Computed properties of Ba2HfFeO6 (Fm-3m)

The starting structure is a calculated one from the Alexandria database (agm004936270).

The geometry is from PBEsol (VASP, 520 eV cutoff) under symmetry constraints. Values from the machine-learned potential CHGNet 0.3.0 follow a separate relaxation.

Computing times, on virtual CPUs of a shared Intel Xeon server
Method | k-points | One run
PBEsol (VASP) | 7×7×7 | 5.7 min on 1 CPU
r2SCAN (VASP) | 7×7×7 | 2.6 min on 4 CPUs
rMS-RPBEl (VASP) | 7×7×7 | 5.6 min on 2 CPUs
HSE12 (VASP) | 4×4×4 | 36 min on 16 CPUs
CHGNet 0.3.0 | n/a | under 1 s on 1 CPU
One run is the wall time to compute the 10-atom cell from scratch, at fixed geometry with those k-points, plus any analysis of its bands, orbitals and charges, which differs between methods.

PBEsol often misses the gap of magnetic compounds like this one. Bulk Ba2HfFeO6 was computed with parallel spins. At its relaxed geometry under PBEsol, one antiparallel start ends about 100 meV per magnetic atom higher, and no other order was tried.

The crystal is cubic (Fm-3m). Its primitive cell in JSON:
{"lattice_angstrom": [[0.0, 3.9789, 3.9789], [3.9789, 0.0, 3.9789], [3.9789, 3.9789, 0.0]], "species": ["O", "O", "O", "O", "O", "O", "Fe", "Ba", "Ba", "Hf"], "fractional": [[0.76, 0.24, 0.24], [0.24, 0.76, 0.76], [0.24, 0.76, 0.24], [0.76, 0.24, 0.76], [0.24, 0.24, 0.76], [0.76, 0.76, 0.24], [0.0, 0.0, 0.0], [0.25, 0.25, 0.25], [0.75, 0.75, 0.75], [0.5, 0.5, 0.5]]}

Method | Formation energy (eV/atom) | Spin moment per atom (μB) | Volume per atom (Å³) | Bulk modulus (GPa)
PBEsol | −2.754 | 0.20 | 12.60 | 180
CHGNet 0.3.0 | n/a | n/a | 14.08 | 118

It has no band gap in PBEsol, and the states at the Fermi level are mainly Fe d. r2SCAN in the program VASP disagrees on the spin moment per atom, giving 0.40 μB. The hybrid HSE06 in the program VASP has no result, as it failed a test of convergence. PBEsol+DMFT in the program w2dynamics has no result, as its Monte Carlo chains stayed in different states.

At 0 K, PBEsol finds no imaginary vibration at the zone centre, though r2SCAN in the program VASP finds almost no stiffness against one strain.